Relaxed structures: Zr3Co4Ge4

In Zr3Co4Ge4, one Co atom in 12 was replaced by Fe, Ni or Zn. All runs used one cell of 33 atoms, in which the atoms and the lattice relaxed.

Zr3Co4Ge4 (C2/m), relaxed in r2SCAN:
{"group": "C2/m", "cell": {"a": 7.618, "b": 12.889, "c": 3.829, "beta": 120.17}, "sites": [["Co", "8j", 0.2008, 0.1777, 0.7008], ["Ge", "4g", 0, 0.2144, 0], ["Ge", "4i", 0.2001, 0.5, 0.2001], ["Zr", "2a", 0, 0, 0], ["Zr", "4h", 0, 0.3703, 0.5]]}

Zr3Co4Ge4 (started in C2/m), relaxed in PBEsol (doubtful: it relaxed to a cell whose proportions differ from the given one's by over 8%):
{"group": "Immm", "cell": {"a": 3.809, "b": 6.544, "c": 12.812}, "sites": [["Co", "8l", 0, 0.2999, 0.3228], ["Ge", "4h", 0, 0.1999, 0.5], ["Ge", "4i", 0, 0, 0.215], ["Zr", "2a", 0, 0, 0], ["Zr", "4j", 0, 0.5, 0.1287]]}

Zr3Co4Ge4 (C2/m), relaxed in HSE06:
{"group": "C2/m", "cell": {"a": 7.592, "b": 12.868, "c": 3.805, "beta": 120.06}, "sites": [["Co", "8j", 0.203, 0.1789, 0.7027], ["Ge", "4g", 0, 0.2126, 0], ["Ge", "4i", 0.1997, 0.5, 0.1998], ["Zr", "2a", 0, 0, 0], ["Zr", "4h", 0, 0.368, 0.5]]}

Zr3Co4Ge4 (C2/m), relaxed in HISS:
{"group": "C2/m", "cell": {"a": 7.547, "b": 12.817, "c": 3.81, "beta": 120.29}, "sites": [["Co", "8j", 0.2035, 0.179, 0.7033], ["Ge", "4g", 0, 0.2118, 0], ["Ge", "4i", 0.1988, 0.5, 0.1989], ["Zr", "2a", 0, 0, 0], ["Zr", "4h", 0, 0.3668, 0.5]]}

Fe substituting for Co in Zr3Co4Ge4 (C2/m), 1 in 12, spin-polarized, relaxed in r2SCAN:
33
Lattice="-1.9616 -3.245 -6.4798 1.9622 3.2741 -6.4949 7.8471 -6.5188 0.0146" pbc="T T T"
Zr 3.92 -3.209 -11.293
Co 1.954 -1.229 -10.699
Co 5.848 -5.209 -10.639
Ge 7.836 -6.48 -10.172
Ge 1.911 -3.174 -9.299
Ge 5.934 -3.194 -9.29
Co 7.849 -4.522 -8.761
Fe 3.917 -4.447 -8.759
Co 3.929 -2.001 -8.772
Co -0.033 -1.947 -8.771
Zr 1.96 0.018 -8.181
Zr 5.9 -6.539 -8.149
Ge 3.927 -5.218 -6.459
Ge 7.847 -5.204 -6.476
Zr 1.973 -3.252 -6.499
Zr 5.88 -3.253 -6.484
Zr 9.805 -3.248 -6.482
Ge 0.006 -1.297 -6.486
Ge 3.921 -1.293 -6.472
Ge 3.923 1.316 -6.499
Ge 3.921 -7.815 -6.445
Zr 5.901 -6.514 -4.79
Zr 1.953 0.008 -4.815
Co 3.912 -4.52 -4.192
Co 7.862 -4.547 -4.184
Co 0 -1.977 -4.204
Co 3.958 -1.957 -4.162
Ge 5.889 -3.306 -3.696
Ge 1.967 -3.239 -3.698
Ge 0.006 -0.017 -2.792
Co 5.916 -5.23 -2.257
Co 1.972 -1.286 -2.292
Zr 3.908 -3.299 -1.672

Fe substituting for Co in Zr3Co4Ge4 (C2/m), 1 in 12, spin-polarized, relaxed in PBEsol (doubtful: it relaxed to a cell whose proportions differ from the given one's by over 8%):
33
Lattice="-1.9063 -3.2701 -6.4043 1.906 3.2783 -6.4085 7.6229 -6.5475 0.0044" pbc="T T T"
Zr 3.812 -3.265 -11.167
Co 5.707 -5.231 -10.537
Co 1.91 -1.299 -10.542
Ge 7.621 -6.542 -10.056
Ge 1.894 -3.262 -9.166
Ge 5.727 -3.266 -9.162
Fe 3.81 -4.559 -8.667
Co 7.629 -4.583 -8.673
Co -0.003 -1.96 -8.679
Co 3.811 -1.97 -8.677
Zr 1.903 0.005 -8.057
Zr 5.709 -6.533 -8.05
Ge 3.816 -7.854 -6.399
Ge 3.812 -5.23 -6.398
Ge 7.624 -5.237 -6.402
Zr 1.896 -3.27 -6.403
Zr 5.727 -3.268 -6.4
Ge -0.004 -1.304 -6.411
Ge 3.811 -1.305 -6.408
Ge 3.809 1.309 -6.407
Zr 5.72 -6.548 -4.753
Zr 1.902 0 -4.762
Co 3.805 -4.58 -4.129
Co 7.625 -4.579 -4.133
Co 0 -1.963 -4.138
Co 3.819 -1.963 -4.136
Ge 1.908 -3.266 -3.646
Ge 5.716 -3.283 -3.645
Ge 0.001 0.001 -2.757
Co 5.718 -5.246 -2.263
Co 1.903 -1.31 -2.267
Zr 3.822 -3.268 -1.643
Zr 0.001 -0.002 -0.003

Ni substituting for Co in Zr3Co4Ge4 (C2/m), 1 in 12, relaxed in r2SCAN:
33
Lattice="-1.9182 -3.2872 -6.4435 1.918 3.2954 -6.4476 7.6703 -6.5814 0.0043" pbc="T T T"
Zr 3.831 -3.27 -11.221
Co 5.756 -5.254 -10.593
Co 1.912 -1.315 -10.602
Ge 7.672 -6.57 -10.126
Ge 1.907 -3.272 -9.213
Ge 5.762 -3.265 -9.213
Ni 3.835 -4.594 -8.721
Co 7.657 -4.6 -8.735
Co -0.014 -1.956 -8.736
Co 3.832 -1.969 -8.739
Zr 5.772 -6.6 -8.113
Zr 1.916 0.006 -8.119
Ge 3.832 1.32 -6.451
Ge 3.835 -7.895 -6.436
Ge 3.836 -5.273 -6.433
Ge 7.672 -5.253 -6.445
Zr -1.914 -3.286 -6.445
Zr 1.914 -3.295 -6.443
Zr 5.753 -3.285 -6.439
Ge 0.007 -1.316 -6.443
Ge 3.829 -1.322 -6.441
Zr 5.76 -6.577 -4.77
Zr 1.915 0.01 -4.775
Co 0.003 -1.969 -4.157
Co 3.839 -4.606 -4.148
Co 7.672 -4.614 -4.15
Co 3.828 -1.967 -4.148
Ge 1.914 -3.293 -3.682
Ge 5.755 -3.287 -3.685
Ge 0.001 -0.011 -2.763
Co 5.769 -5.237 -2.29
Co 1.93 -1.324 -2.29
Zr 3.817 -3.322 -1.669

Ni substituting for Co in Zr3Co4Ge4 (C2/m), 1 in 12, relaxed in PBEsol (doubtful: it relaxed to a cell whose proportions differ from the given one's by over 8%):
33
Lattice="-1.9073 -3.2662 -6.4058 1.907 3.2748 -6.4101 7.6273 -6.5402 0.0045" pbc="T T T"
Zr 3.809 -3.253 -11.167
Co 5.725 -5.223 -10.537
Co 1.902 -1.302 -10.547
Ge 0.002 0.01 -10.065
Ge 1.896 -3.249 -9.164
Ge 5.73 -3.243 -9.164
Ni 3.813 -4.562 -8.665
Co 7.614 -4.568 -8.678
Co 3.811 -1.959 -8.682
Co -0.015 -1.949 -8.677
Zr 5.739 -6.554 -8.053
Zr 1.906 0.006 -8.059
Ge 3.814 -7.844 -6.4
Ge 3.813 -5.239 -6.394
Ge 7.63 -5.221 -6.407
Zr -1.903 -3.263 -6.407
Zr 1.902 -3.273 -6.405
Zr 5.72 -3.264 -6.402
Ge 0.006 -1.304 -6.405
Ge 3.807 -1.314 -6.404
Ge 3.811 1.309 -6.412
Zr 5.727 -6.535 -4.755
Zr 1.904 0.006 -4.759
Co 3.818 -4.572 -4.131
Co 7.629 -4.581 -4.131
Co 0.002 -1.96 -4.14
Co 3.806 -1.957 -4.129
Ge 1.903 -3.273 -3.655
Ge 5.722 -3.265 -3.657
Ge 0.001 -0.012 -2.753
Co 5.738 -5.211 -2.27
Co 1.919 -1.312 -2.27
Zr 3.796 -3.3 -1.647

Zn substituting for Co in Zr3Co4Ge4 (C2/m), 1 in 12, relaxed in r2SCAN:
33
Lattice="-1.9293 -3.2808 -6.4486 1.9274 3.31 -6.463 7.7144 -6.5915 0.016" pbc="T T T"
Zr 3.831 -3.227 -11.254
Co 5.762 -5.241 -10.572
Co 1.919 -1.277 -10.634
Ge 7.713 -6.542 -10.141
Ge 1.852 -3.181 -9.247
Ge 5.851 -3.192 -9.244
Co 3.853 -1.996 -8.76
Zn 3.844 -4.552 -8.713
Co 7.684 -4.585 -8.745
Co -0.062 -1.924 -8.749
Zr 5.833 -6.632 -8.111
Zr 1.92 0.007 -8.141
Ge 7.725 -5.246 -6.456
Ge 0.004 -1.309 -6.455
Ge 3.842 1.317 -6.475
Ge 3.87 -7.895 -6.412
Ge 3.863 -5.281 -6.372
Zr 1.886 -3.292 -6.442
Zr 5.812 -3.267 -6.438
Ge 3.837 -1.346 -6.438
Zr 5.825 -6.584 -4.769
Zr 1.911 0.006 -4.799
Co 7.742 -4.624 -4.153
Co 0.005 -1.967 -4.171
Co 3.835 -4.582 -4.135
Co 3.877 -1.957 -4.115
Ge 5.795 -3.365 -3.718
Ge 1.92 -3.278 -3.684
Ge 0.009 -0.034 -2.766
Co 5.848 -5.224 -2.268
Co 1.969 -1.33 -2.29
Zr 3.814 -3.391 -1.656
Zr 0.013 -0.005 -0.008

Zn substituting for Co in Zr3Co4Ge4 (C2/m), 1 in 12, relaxed in PBEsol (doubtful: it relaxed to a cell whose proportions differ from the given one's by over 8%):
33
Lattice="-1.9177 -3.2591 -6.4136 1.9152 3.2892 -6.4283 7.6674 -6.5492 0.0169" pbc="T T T"
Zr 3.808 -3.21 -11.201
Co 1.906 -1.263 -10.587
Co 5.727 -5.207 -10.521
Ge 7.665 -6.5 -10.08
Ge 1.84 -3.154 -9.2
Ge 5.814 -3.168 -9.198
Co 7.635 -4.556 -8.69
Zn 3.818 -4.521 -8.662
Co 3.83 -1.98 -8.706
Co -0.068 -1.914 -8.695
Zr 5.793 -6.581 -8.055
Zr 1.908 0.009 -8.085
Ge 3.847 -7.846 -6.377
Ge 7.677 -5.214 -6.418
Zr 1.876 -3.272 -6.408
Zr 5.774 -3.248 -6.405
Ge 0.003 -1.298 -6.42
Ge 3.812 -1.337 -6.403
Ge 3.819 1.304 -6.44
Ge 3.838 -5.247 -6.336
Zr 5.786 -6.541 -4.753
Zr 1.9 0.006 -4.783
Co 0.005 -1.957 -4.157
Co 7.697 -4.593 -4.132
Co 3.81 -4.549 -4.12
Co 3.853 -1.942 -4.097
Ge 1.909 -3.256 -3.658
Ge 5.76 -3.343 -3.695
Ge 0.008 -0.039 -2.756
Co 1.958 -1.317 -2.27
Co 5.817 -5.197 -2.248
Zr 3.795 -3.368 -1.636
Zr 0.015 -0.008 -0.008

Zn substituting for Co in Zr3Co4Ge4 (C2/m), 1 in 12, relaxed in HSE06:
33
Lattice="-1.921 -3.2718 -6.4324 1.9191 3.3 -6.4462 7.679 -6.5711 0.0156" pbc="T T T"
Zr 3.808 -3.207 -11.209
Co 1.907 -1.282 -10.586
Co 5.724 -5.222 -10.529
Ge 7.673 -6.512 -10.134
Ge 1.84 -3.18 -9.212
Ge 5.828 -3.184 -9.214
Co 3.835 -1.983 -8.752
Co 7.648 -4.572 -8.737
Zn 3.831 -4.54 -8.684
Co -0.053 -1.908 -8.744
Zr 5.808 -6.624 -8.11
Zr 1.908 0.013 -8.143
Ge 3.819 1.311 -6.458
Ge 3.855 -7.868 -6.388
Ge 7.693 -5.236 -6.445
Zr 1.873 -3.286 -6.426
Zr 5.79 -3.253 -6.422
Ge 0.003 -1.307 -6.44
Ge 3.818 -1.337 -6.423
Ge 3.849 -5.276 -6.346
Zr 1.901 0.004 -4.767
Zr 5.805 -6.566 -4.739
Co 3.82 -4.574 -4.106
Co 7.709 -4.621 -4.135
Co 0.007 -1.953 -4.148
Co 3.86 -1.949 -4.093
Ge 5.771 -3.359 -3.724
Ge 1.91 -3.269 -3.691
Ge 0.01 -0.03 -2.744
Co 5.817 -5.191 -2.275
Co 1.958 -1.337 -2.298
Zr 3.793 -3.381 -1.669
Zr 0.017 -0.01 -0.014

Zn substituting for Co in Zr3Co4Ge4 (C2/m), 1 in 12, relaxed in HISS:
33
Lattice="-1.92 -3.2486 -6.4092 1.9157 3.275 -6.4215 7.6697 -6.5226 0.0161" pbc="T T T"
Zr 3.806 -3.191 -11.157
Co 5.714 -5.179 -10.488
Co 1.899 -1.277 -10.54
Ge 7.657 -6.463 -10.102
Ge 1.842 -3.17 -9.169
Ge 5.818 -3.165 -9.17
Co 7.638 -4.542 -8.708
Co 3.828 -1.967 -8.724
Co -0.044 -1.896 -8.718
Zn 3.831 -4.504 -8.644
Zr 5.795 -6.578 -8.089
Zr 1.906 0.022 -8.122
Ge 3.851 -7.808 -6.366
Ge 7.683 -5.209 -6.42
Zr 1.874 -3.258 -6.403
Zr 5.782 -3.233 -6.399
Ge -0.003 -1.298 -6.418
Ge 3.813 -1.317 -6.4
Ge 3.818 1.301 -6.429
Ge 3.84 -5.245 -6.324
Zr 5.792 -6.514 -4.713
Zr 1.898 0.002 -4.736
Co 7.698 -4.587 -4.116
Co 3.815 -4.541 -4.089
Co 0.011 -1.936 -4.13
Co 3.854 -1.932 -4.073
Ge 5.765 -3.33 -3.717
Ge 1.91 -3.245 -3.685
Ge 0.003 -0.023 -2.726
Co 5.802 -5.149 -2.273
Co 1.943 -1.33 -2.292
Zr 3.792 -3.357 -1.675
Zr 0.015 -0.018 -0.019
